Relaxed structures: Li3SeS2

Hydrostatic pressure was applied to Li3SeS2. The atoms and the lattice relaxed at each pressure.

Li3SeS2 (P4/mmm), at 5 GPa, relaxed in PBE (VASP):
{"group": "P4/mmm", "cell": {"a": 2.87, "c": 10.61}, "sites": [["Li", "1a", 0, 0, 0], ["Li", "2g", 0, 0, 0.3084], ["S", "2h", 0.5, 0.5, 0.1614], ["Se", "1d", 0.5, 0.5, 0.5]]}

Li3SeS2 (P4/mmm), at 10 GPa, relaxed in PBE (VASP):
{"group": "P4/mmm", "cell": {"a": 2.814, "c": 10.34}, "sites": [["Li", "1a", 0, 0, 0], ["Li", "2g", 0, 0, 0.3108], ["S", "2h", 0.5, 0.5, 0.1616], ["Se", "1d", 0.5, 0.5, 0.5]]}

Li3SeS2 (P4/mmm), at 15 GPa, relaxed in PBE (VASP):
{"group": "P4/mmm", "cell": {"a": 2.769, "c": 10.129}, "sites": [["Li", "1a", 0, 0, 0], ["Li", "2g", 0, 0, 0.3123], ["S", "2h", 0.5, 0.5, 0.1617], ["Se", "1d", 0.5, 0.5, 0.5]]}

Li3SeS2 (P4/mmm), at 20 GPa, relaxed in PBE (VASP):
{"group": "P4/mmm", "cell": {"a": 2.732, "c": 9.955}, "sites": [["Li", "1a", 0, 0, 0], ["Li", "2g", 0, 0, 0.3131], ["S", "2h", 0.5, 0.5, 0.1617], ["Se", "1d", 0.5, 0.5, 0.5]]}
